Y2ScInGa2N6 (Cm)

This crystal was built from Sc3InAl2N6 (Cm; itself made from ScN by substitution) by replacing Al by Ga, then replacing 66.7% of the Sc by Y in an ordered pattern.

How was it computed?
Structure relaxed by r2SCAN in a DFT program. Also run on that structure: the hybrid HSE06. Relaxed separately: PBEsol.

Computing times, on virtual CPUs of a shared Intel Xeon (Granite Rapids) server
Method | k-points | One run
r2SCAN | 8×5×8 | 3.9 min on 2 CPUs
PBEsol | 8×5×8 | 3.9 min on 1 CPU
r2SCAN+SOC | 8×5×8 | 11 min on 2 CPUs
HSE06 | 4×3×4 | 6.8 min on 1 CPU
One run is the wall time to compute the 12-atom cell from scratch, at fixed geometry with those k-points, plus any analysis of its bands, orbitals and charges, which differs between methods.

A machine-learned potential finds that this structure, once disturbed, distorts and gains at least 14 meV per atom. In r2SCAN, the valence edge lies off the points of symmetry and was only roughly located, which at times puts the hole mass 10% or more off.

Where are the atoms?
The crystal is monoclinic (Cm). Its primitive cell in extended XYZ format, in Å:
12
Lattice="-3.2308 0 0 0 2.0552 5.3852 1.6154 6.4713 -5.192" pbc="T T T"
N -1.615 6.573 -1.168
N 0 5.51 -3.849
N 0 3.487 -1.133
N 0 1.994 1.335
N -1.615 4.808 1.19
N -1.615 2.797 3.881
Ga 0 5.901 0.254
Ga -1.615 3.043 0.163
Y 0 0.103 -0.03
Y -1.615 4.582 -2.409
Sc -1.615 1.05 2.701
In 0 3.811 2.723

What does the calculation predict?
Property | Method and value
Band gap (eV) | r2SCAN gives 1.79, HSE06 gives 2.42, PBEsol gives 1.37
Formation energy (eV/atom) | r2SCAN gives −0.968, PBEsol gives −0.892
Volume per atom (Å³) | r2SCAN gives 12.26, PBEsol gives 12.07
Harmonic-mean electron mass (m_e) | r2SCAN gives 0.206, PBEsol gives 0.187
Harmonic-mean hole mass (m_e) | r2SCAN gives 0.62, PBEsol gives 0.62

In r2SCAN the gap is nearly direct; the valence edge is mainly N p.

What is known of its stability?
At 0 K, the machine-learned potential PET-OMat-S finds a vibration that is very soft or unstable.